Relaxed structures: NaC

Films of NaC with (110) faces were cut to different thicknesses. Each has the bulk's composition, and bare surfaces. The in-plane lattice was held at the bulk's, and all atoms relaxed.

NaC (I41/acd), relaxed in PBE (GPAW):
{"group": "I4_1/acd", "origin": 2, "cell": {"a": 6.763, "c": 12.59}, "sites": [["C", "16f", 0.066, 0.184, 0.625], ["Na", "16e", 0.188, 0, 0.25]]}

The (110) surface of NaC (I41/acd), 4.8 Å film, relaxed in PBE (GPAW):
16
Lattice="7.9053 0.0014 0 -2.1211 7.6154 0 0 0 16.6609" pbc="T T F"
Na 6.651 0.548 6.699
Na 4.147 3.262 6.699
C 1.128 1.359 7.145
C 1.764 2.45 7.145
C 4.338 5.713 7.053
Na 1.957 4.897 7.764
Na -1.186 6.527 7.764
C 5.399 1.905 8.346
C 4.338 5.713 8.315
Na 3.017 1.089 8.897
Na -0.125 2.719 8.897
C 0.067 5.166 9.516
C 0.704 6.257 9.516
C 5.399 1.905 9.608
Na 5.59 4.356 9.962
Na 3.086 7.069 9.962

The (110) surface of NaC (I41/acd), 7.2 Å film, relaxed in PBE (GPAW):
24
Lattice="7.9053 0.0014 0 -2.1211 7.6154 0 0 0 19.0585" pbc="T T F"
C 4.338 5.713 6.659
Na 6.589 0.615 6.912
Na 4.209 3.195 6.912
C 1.091 1.383 7.159
C 1.801 2.426 7.159
Na 1.933 4.909 7.547
Na -1.162 6.515 7.547
C 4.338 5.713 7.923
C 5.399 1.905 8.897
Na 2.875 1.182 9.152
Na 0.017 2.626 9.152
C 0.004 5.209 9.529
C 0.768 6.215 9.529
Na 5.417 4.53 9.907
Na 3.259 6.896 9.907
C 5.399 1.905 10.162
C 1.446 1.904 11.135
Na 1.574 4.437 11.511
Na -0.803 6.987 11.511
C 3.931 5.23 11.899
C 4.745 6.195 11.899
Na 6.961 1.105 12.146
Na 3.837 2.705 12.146
C 1.446 1.904 12.4

The (110) surface of NaC (I41/acd), 9.6 Å film, relaxed in PBE (GPAW):
32
Lattice="7.9053 0.0014 0 -2.1211 7.6154 0 0 0 21.4561" pbc="T T F"
C 4.338 5.713 6.686
Na 6.609 0.623 6.885
Na 4.188 3.187 6.885
C 1.1 1.377 7.231
C 1.792 2.432 7.231
Na 1.925 4.914 7.547
Na -1.154 6.51 7.547
C 4.338 5.713 7.95
C 5.399 1.905 8.767
Na 2.869 1.203 9.229
Na 0.023 2.606 9.229
C 0.019 5.198 9.473
C 0.752 6.226 9.473
Na 5.429 4.504 9.877
Na 3.247 6.921 9.877
C 5.399 1.905 10.031
C 1.446 1.904 11.426
Na 1.476 4.503 11.579
Na -0.705 6.921 11.579
C 3.972 5.198 11.983
C 4.705 6.227 11.983
Na 6.821 1.203 12.227
Na 3.976 2.607 12.227
C 1.446 1.904 12.689
C 0.386 5.712 13.507
Na 5.878 4.915 13.909
Na 2.799 6.51 13.909
C 5.053 1.377 14.225
C 5.745 2.433 14.225
Na 2.656 0.622 14.571
Na 0.236 3.186 14.571
C 0.386 5.712 14.77

The (110) surface of NaC (I41/acd), 12.0 Å film, relaxed in PBE (GPAW):
40
Lattice="7.9053 0.0014 0 -2.1211 7.6154 0 0 0 23.8536" pbc="T T F"
C 4.338 5.713 6.661
Na 6.614 0.622 6.865
Na 4.184 3.188 6.865
C 1.107 1.372 7.202
C 1.785 2.437 7.202
Na 1.928 4.911 7.577
Na -1.156 6.513 7.577
C 4.338 5.713 7.925
C 5.399 1.905 8.775
Na 2.863 1.193 9.199
Na 0.029 2.616 9.199
C 0.01 5.204 9.533
C 0.761 6.22 9.533
Na 5.423 4.511 9.861
Na 3.254 6.914 9.861
C 5.399 1.905 10.039
C 1.446 1.904 11.295
Na 1.448 4.512 11.668
Na -0.677 6.912 11.668
C 3.956 5.21 11.927
C 4.72 6.215 11.927
Na 6.84 1.203 12.186
Na 3.957 2.607 12.186
C 1.446 1.904 12.558
C 0.386 5.712 13.814
Na 5.787 4.99 13.992
Na 2.89 6.435 13.992
C 5.01 1.407 14.321
C 5.787 2.403 14.321
Na 2.512 0.73 14.654
Na 0.38 3.078 14.654
C 0.386 5.712 15.078
C 4.338 5.713 15.929
Na 6.584 0.635 16.276
Na 4.213 3.175 16.276
C 1.024 1.435 16.652
C 1.868 2.373 16.652
Na 1.948 4.886 16.989
Na -1.177 6.538 16.989
C 4.338 5.713 17.193
